Tetragonal RuIr4Co3 from first principles

The starting structure is a calculated one from the Alexandria database (agm005983616).

Our DFT code relaxed the cell in r2SCAN, with our DFT code's soft PAW datasets, plane waves to 500 eV, Gaussian smearing of 0.1 eV. A copy was also relaxed with PBEsol (our DFT code) and the machine-learned potential PET-OMat-S.

Computing times, on virtual CPUs of a shared AMD EPYC server
Method | k-points | One run
r2SCAN (our DFT code) | 14×14×3 | 2.2 min on 1 CPU
r2SCAN (VASP) | 14×14×3 | not given
PBEsol (our DFT code) | 14×14×3 | 75 s on 1 CPU
r2SCAN-L (VASP) | 14×14×3 | not given
r2SCAN+SOC (VASP) | 14×14×3 | not given
r2SCAN+rVV10 (our DFT code) | 14×14×3 | 1.7 min on 4 CPUs
PET-OMat-S | n/a | under 1 s on 1 CPU
PBEsol+DMFT (w2dynamics) | 14×14×2 | not given
One run is the wall time to compute the 8-atom cell from scratch, at fixed geometry with those k-points, plus any analysis of its bands, orbitals and charges, which differs between methods. DMFT's k-points and times are for primitive cells, which can have fewer atoms, and one run covers its bands and all the iterations of its loop.

r2SCAN tends to overstate a metal's moments. The density of states is a broadened average over interpolated bands, and can be 20% or more from the value at the Fermi level itself. Bulk RuIr4Co3 was computed with parallel spins. At its relaxed geometry under PBEsol, one antiparallel start ends within 15 meV per magnetic atom, so the true order is left open. That test may not hold for r2SCAN, which finds much larger moments.

The crystal is tetragonal (P4/mmm). Its primitive cell in fractional coordinates:
a, b, c = 2.686, 2.686, 14.46 Å; α, β, γ = 90°, 90°, 90°
Co 0 0 0
Co 0 0 0.2454
Co 0 0 0.7546
Ru 0 0 0.5
Ir 0.5 0.5 0.1234
Ir 0.5 0.5 0.8766
Ir 0.5 0.5 0.3695
Ir 0.5 0.5 0.6305

Property | r2SCAN | PBEsol | PET-OMat-S
Formation energy (eV/atom) | 0.046 | 0.022 | 0.018
Spin moment per atom (μB) | 0.93 | 0.41 | n/a
Volume per atom (Å³) | 13.04 | 12.57 | 13.04
Bulk modulus (GPa) | n/a | 318 | 251
Density of states at E_F (states/eV per atom) | 1.06 | 1.18 | n/a

It has no band gap in r2SCAN, and the states at the Fermi level are mainly Co d and Ir d. The hybrid HSE06 in our DFT code has no result, as its electronic state failed the program's own checks. Dynamical mean-field theory (PBEsol+DMFT in w2dynamics; U = 7.3 eV and J = 0.88 eV on Co d; U = 4.7 eV and J = 0.62 eV on Ru d) describes the paramagnet at 600 K. Such results depend on U and J. The paramagnet is a Fermi liquid. It has a mass enhancement of 1.6 and no large unscreened d moment.

At 0 K, PBEsol finds no imaginary vibration at the zone centre. In r2SCAN it is unstable against its elements.